Relaxed structures: Ta2CS2

In a sheet of Ta2CS2, one Ta atom in 14 was replaced by V or Nb. All runs used one cell of 35 atoms, in which the atoms and the in-plane lattice relaxed.

A sheet of Ta2CS2, relaxed in r2SCAN+D3(BJ)-ATM:
35
Lattice="-6.5529 -5.675 0 8.1911 -2.8375 0 0 0 18.651" pbc="T T F"
S 0 -7.567 6.541
S -4.915 -4.729 6.541
S -1.638 -4.729 6.541
S 1.638 -4.729 6.541
S 4.915 -4.729 6.541
S 0 -1.892 6.541
S 3.276 -1.892 6.541
Ta -1.638 -6.621 8.146
Ta 1.638 -6.621 8.146
Ta -3.276 -3.783 8.146
Ta 0 -3.783 8.146
Ta 3.276 -3.783 8.146
Ta 6.553 -3.783 8.146
Ta 1.638 -0.946 8.146
C -3.276 -5.675 9.326
C 0 -5.675 9.326
C 3.276 -5.675 9.326
C -1.638 -2.837 9.326
C 1.638 -2.837 9.326
C 4.915 -2.837 9.326
C 0 0 9.326
Ta 0 -7.567 10.505
Ta -4.915 -4.729 10.505
Ta -1.638 -4.729 10.505
Ta 1.638 -4.729 10.505
Ta 4.915 -4.729 10.505
Ta 0 -1.892 10.505
Ta 3.276 -1.892 10.505
S -1.638 -6.621 12.11
S 1.638 -6.621 12.11
S -3.276 -3.783 12.11
S 0 -3.783 12.11
S 3.276 -3.783 12.11
S 6.553 -3.783 12.11
S 1.638 -0.946 12.11

A sheet of Ta2CS2, relaxed in HSE06:
35
Lattice="-6.5449 -5.668 0 8.1811 -2.834 0 0 0 18.651" pbc="T T F"
S 0 -7.557 6.543
S -4.909 -4.723 6.543
S -1.636 -4.723 6.543
S 1.636 -4.723 6.543
S 4.909 -4.723 6.543
S 0 -1.889 6.543
S 3.272 -1.889 6.543
Ta -1.636 -6.613 8.147
Ta 1.636 -6.613 8.147
Ta -3.272 -3.779 8.147
Ta 0 -3.779 8.147
Ta 3.272 -3.779 8.147
Ta 6.545 -3.779 8.147
Ta 1.636 -0.945 8.147
C -3.272 -5.668 9.326
C 0 -5.668 9.326
C 3.272 -5.668 9.326
C -1.636 -2.834 9.326
C 1.636 -2.834 9.326
C 4.909 -2.834 9.326
C 0 0 9.326
Ta 0 -7.557 10.504
Ta -4.909 -4.723 10.504
Ta -1.636 -4.723 10.504
Ta 1.636 -4.723 10.504
Ta 4.909 -4.723 10.504
Ta 0 -1.889 10.504
Ta 3.272 -1.889 10.504
S -1.636 -6.613 12.108
S 1.636 -6.613 12.108
S -3.272 -3.779 12.108
S 0 -3.779 12.108
S 3.272 -3.779 12.108
S 6.545 -3.779 12.108
S 1.636 -0.945 12.108

V substituting for Ta in a sheet of Ta2CS2, 1 in 14, relaxed in r2SCAN:
35
Lattice="-6.547 -5.6699 0 8.1837 -2.8349 0 0 0 18.651" pbc="T T F"
S -0.003 -7.566 6.546
S -4.906 -4.725 6.547
S -1.629 -4.725 6.546
S 1.635 -4.729 6.547
S 4.908 -4.721 6.547
S 0 -1.89 6.531
S 3.27 -1.884 6.546
Ta 1.628 -6.619 8.145
Ta -3.265 -3.786 8.145
Ta 3.275 -3.77 8.145
Ta -1.637 -6.615 8.165
Ta 0.005 -3.752 8.156
Ta 6.569 -3.798 8.156
Ta 1.61 -0.955 8.156
C -3.276 -5.669 9.339
C 0.002 -5.668 9.339
C 3.273 -5.67 9.334
C -1.626 -2.833 9.331
C 1.629 -2.827 9.331
C 4.911 -2.838 9.339
C -0.004 -0.01 9.331
V 0 -1.89 10.396
Ta 0.015 -7.59 10.527
Ta -4.909 -4.748 10.516
Ta -1.619 -4.697 10.527
Ta 1.616 -4.714 10.516
Ta 4.93 -4.712 10.516
Ta 3.24 -1.889 10.527
S -1.637 -6.615 12.115
S 1.632 -6.607 12.122
S -3.278 -3.789 12.122
S 3.283 -3.78 12.122
S 6.621 -3.83 12.056
S 0.006 -3.691 12.056
S 1.557 -0.984 12.056

V substituting for Ta in a sheet of Ta2CS2, 1 in 14, relaxed in PBEsol:
35
Lattice="-6.4682 -5.6016 0 8.0853 -2.8008 0 0 0 18.651" pbc="T T F"
S -0.003 -7.474 6.529
S -4.846 -4.666 6.532
S -1.611 -4.668 6.529
S 1.616 -4.673 6.532
S 4.847 -4.664 6.532
S 0 -1.867 6.517
S 3.231 -1.862 6.529
Ta -1.617 -6.535 8.16
Ta 1.61 -6.539 8.15
Ta -3.228 -3.738 8.15
Ta 0.003 -3.713 8.155
Ta 3.234 -3.727 8.15
Ta 6.485 -3.748 8.155
Ta 1.597 -0.942 8.155
C -3.236 -5.601 9.339
C 0.001 -5.6 9.339
C 3.234 -5.602 9.336
C -1.599 -2.793 9.336
C 1.601 -2.789 9.336
C 4.852 -2.803 9.339
C -0.003 -0.02 9.336
V 0 -1.867 10.399
Ta 0.011 -7.493 10.521
Ta -4.854 -4.686 10.514
Ta 1.603 -4.657 10.514
Ta 4.868 -4.661 10.514
Ta -1.602 -4.647 10.521
Ta 3.208 -1.865 10.521
S -1.617 -6.535 12.133
S 1.611 -6.528 12.139
S 6.554 -3.79 12.066
S -3.238 -3.743 12.139
S 3.243 -3.733 12.139
S 0.005 -3.632 12.066
S 1.526 -0.98 12.066

V substituting for Ta in a sheet of Ta2CS2, 1 in 14, relaxed in r2SCAN+D3(BJ)-ATM:
35
Lattice="-6.5272 -5.6527 0 8.159 -2.8264 0 0 0 18.651" pbc="T T F"
S -0.003 -7.543 6.545
S -4.891 -4.71 6.546
S -1.625 -4.71 6.545
S 1.63 -4.715 6.546
S 4.893 -4.707 6.546
S 0 -1.884 6.53
S 3.26 -1.878 6.545
Ta 1.623 -6.598 8.146
Ta -3.257 -3.774 8.146
Ta 3.265 -3.76 8.146
Ta -1.632 -6.595 8.164
Ta 6.548 -3.785 8.156
Ta 0.004 -3.742 8.156
Ta 1.607 -0.952 8.156
C -3.266 -5.652 9.339
C 0.002 -5.65 9.339
C 3.264 -5.653 9.334
C -1.62 -2.823 9.332
C 1.623 -2.817 9.332
C 4.897 -2.829 9.339
C -0.003 -0.012 9.332
V 0 -1.884 10.397
Ta 0.014 -7.565 10.525
Ta -4.895 -4.733 10.515
Ta -1.614 -4.684 10.525
Ta 1.613 -4.7 10.515
Ta 4.914 -4.7 10.515
Ta 3.232 -1.882 10.525
S -1.632 -6.595 12.118
S 1.626 -6.587 12.124
S -3.268 -3.777 12.124
S 3.273 -3.768 12.124
S 6.602 -3.818 12.056
S 0.006 -3.679 12.056
S 1.551 -0.982 12.056

V substituting for Ta in a sheet of Ta2CS2, 1 in 14, relaxed in HSE06:
35
Lattice="-6.5186 -5.6452 0 8.1482 -2.8226 0 0 0 18.651" pbc="T T F"
S -0.005 -7.535 6.548
S -1.621 -4.704 6.548
S 0 -1.882 6.531
S 3.255 -1.874 6.548
S -4.882 -4.703 6.552
S 1.627 -4.712 6.552
S 4.884 -4.699 6.552
Ta 1.619 -6.608 8.147
Ta -3.235 -3.761 8.147
Ta 3.245 -3.743 8.147
Ta -1.63 -6.586 8.177
Ta 6.538 -3.782 8.156
Ta 0.006 -3.738 8.156
Ta 1.604 -0.948 8.156
C -3.263 -5.644 9.34
C 0.003 -5.643 9.34
C 3.259 -5.645 9.335
C -1.619 -2.822 9.332
C 1.624 -2.814 9.332
C 4.889 -2.827 9.34
C -0.004 -0.009 9.332
V 0 -1.882 10.363
Ta 0.022 -7.557 10.53
Ta -4.88 -4.735 10.517
Ta -1.614 -4.671 10.53
Ta 1.598 -4.697 10.517
Ta 4.911 -4.681 10.517
Ta 3.222 -1.885 10.53
S 6.604 -3.822 12.047
S 0.008 -3.661 12.047
S 1.537 -0.986 12.047
S -1.63 -6.586 12.113
S 1.626 -6.577 12.123
S -3.265 -3.772 12.123
S 3.269 -3.765 12.123

Nb substituting for Ta in a sheet of Ta2CS2, 1 in 14, relaxed in r2SCAN:
35
Lattice="-6.5738 -5.6931 0 8.2173 -2.8465 0 0 0 18.651" pbc="T T F"
S -0.002 -7.592 6.543
S -4.932 -4.746 6.541
S -1.641 -4.745 6.543
S 1.643 -4.742 6.541
S 4.933 -4.745 6.541
S 0 -1.898 6.539
S 3.287 -1.895 6.543
Ta 1.638 -6.641 8.14
Ta -3.284 -3.801 8.14
Ta 0.001 -3.786 8.147
Ta 3.29 -3.791 8.14
Ta 6.582 -3.801 8.147
Ta 1.635 -0.953 8.147
Ta -1.643 -6.642 8.153
C 1.642 -8.52 9.315
C -3.288 -5.693 9.328
C 0.001 -5.692 9.328
C 3.287 -5.693 9.325
C -1.659 -2.858 9.315
C 1.661 -2.855 9.315
C 4.931 -2.848 9.328
Ta 0.005 -7.601 10.512
Ta -4.927 -4.757 10.508
Ta -1.638 -4.735 10.512
Ta 1.631 -4.74 10.508
Ta 4.94 -4.735 10.508
Nb 0 -1.898 10.492
Ta 3.276 -1.897 10.512
S -1.643 -6.642 12.106
S 1.645 -6.643 12.107
S -3.287 -3.793 12.107
S 0.001 -3.804 12.117
S 3.285 -3.796 12.107
S 6.566 -3.792 12.117
S 1.651 -0.944 12.117

Nb substituting for Ta in a sheet of Ta2CS2, 1 in 14, relaxed in PBEsol:
35
Lattice="-6.4941 -5.6241 0 8.1176 -2.812 0 0 0 18.651" pbc="T T F"
S -0.002 -7.5 6.526
S -4.872 -4.688 6.525
S -1.622 -4.688 6.526
S 1.623 -4.685 6.525
S 4.873 -4.687 6.525
S 0 -1.875 6.523
S 3.247 -1.873 6.526
Ta 1.62 -6.558 8.143
Ta -3.248 -3.755 8.143
Ta 6.5 -3.753 8.148
Ta 0 -3.742 8.148
Ta 3.252 -3.748 8.143
Ta 1.617 -0.941 8.148
Ta -1.624 -6.561 8.151
C 1.622 -8.423 9.316
C -3.248 -5.624 9.328
C 0 -5.623 9.328
C 3.247 -5.624 9.326
C -1.634 -2.819 9.316
C 1.635 -2.817 9.316
C 4.871 -2.813 9.328
Ta 0.003 -7.506 10.509
Ta -4.871 -4.695 10.506
Ta -1.619 -4.68 10.509
Ta 1.616 -4.682 10.506
Ta 4.878 -4.683 10.506
Nb 0 -1.875 10.495
Ta 3.239 -1.874 10.509
S -1.624 -6.561 12.124
S 1.624 -6.562 12.125
S 0 -3.755 12.131
S -3.247 -3.748 12.125
S 3.246 -3.75 12.125
S 6.489 -3.747 12.131
S 1.628 -0.934 12.131

Nb substituting for Ta in a sheet of Ta2CS2, 1 in 14, relaxed in r2SCAN+D3(BJ)-ATM:
35
Lattice="-6.554 -5.6759 0 8.1925 -2.838 0 0 0 18.651" pbc="T T F"
S -0.002 -7.569 6.542
S -4.917 -4.732 6.54
S -1.636 -4.731 6.542
S 1.638 -4.728 6.54
S 4.918 -4.73 6.54
S 0 -1.892 6.537
S 3.277 -1.889 6.542
Ta 1.633 -6.621 8.141
Ta -3.275 -3.789 8.141
Ta 0 -3.775 8.148
Ta 3.28 -3.78 8.141
Ta 6.562 -3.789 8.148
Ta 1.63 -0.95 8.148
Ta -1.638 -6.622 8.154
C 1.637 -8.495 9.315
C -3.278 -5.676 9.328
C 0.001 -5.675 9.328
C 3.277 -5.676 9.326
C -1.654 -2.849 9.315
C 1.656 -2.846 9.315
C 4.916 -2.839 9.328
Ta 0.005 -7.577 10.512
Ta -4.913 -4.742 10.507
Ta -1.633 -4.721 10.512
Ta 1.627 -4.726 10.507
Ta 4.925 -4.722 10.507
Nb 0 -1.892 10.491
Ta 3.266 -1.892 10.512
S -1.638 -6.622 12.108
S 1.64 -6.623 12.109
S -3.277 -3.782 12.109
S 0.001 -3.792 12.118
S 3.275 -3.785 12.109
S 6.547 -3.78 12.118
S 1.645 -0.941 12.118

Nb substituting for Ta in a sheet of Ta2CS2, 1 in 14, relaxed in HSE06:
35
Lattice="-6.5442 -5.6675 0 8.1803 -2.8337 0 0 0 18.651" pbc="T T F"
S -0.003 -7.559 6.543
S -4.907 -4.724 6.543
S -1.633 -4.724 6.543
S 1.635 -4.724 6.543
S 4.908 -4.722 6.543
S 0 -1.889 6.54
S 3.272 -1.886 6.543
Ta 1.63 -6.625 8.141
Ta -3.258 -3.777 8.141
Ta 0.002 -3.772 8.147
Ta 3.264 -3.767 8.141
Ta 6.548 -3.783 8.147
Ta 1.63 -0.946 8.147
Ta -1.636 -6.612 8.163
C 1.633 -8.484 9.317
C -3.276 -5.667 9.328
C 0.002 -5.665 9.328
C 3.272 -5.667 9.326
C -1.649 -2.845 9.317
C 1.653 -2.84 9.317
C 4.91 -2.837 9.328
Ta 0.012 -7.564 10.514
Ta -4.899 -4.742 10.508
Ta -1.636 -4.709 10.514
Ta 1.615 -4.721 10.508
Ta 4.92 -4.706 10.508
Nb 0 -1.889 10.476
Ta 3.26 -1.896 10.514
S -1.636 -6.612 12.105
S 1.639 -6.613 12.108
S -3.273 -3.775 12.108
S 0.001 -3.78 12.112
S 3.27 -3.781 12.108
S 6.542 -3.778 12.112
S 1.637 -0.943 12.112
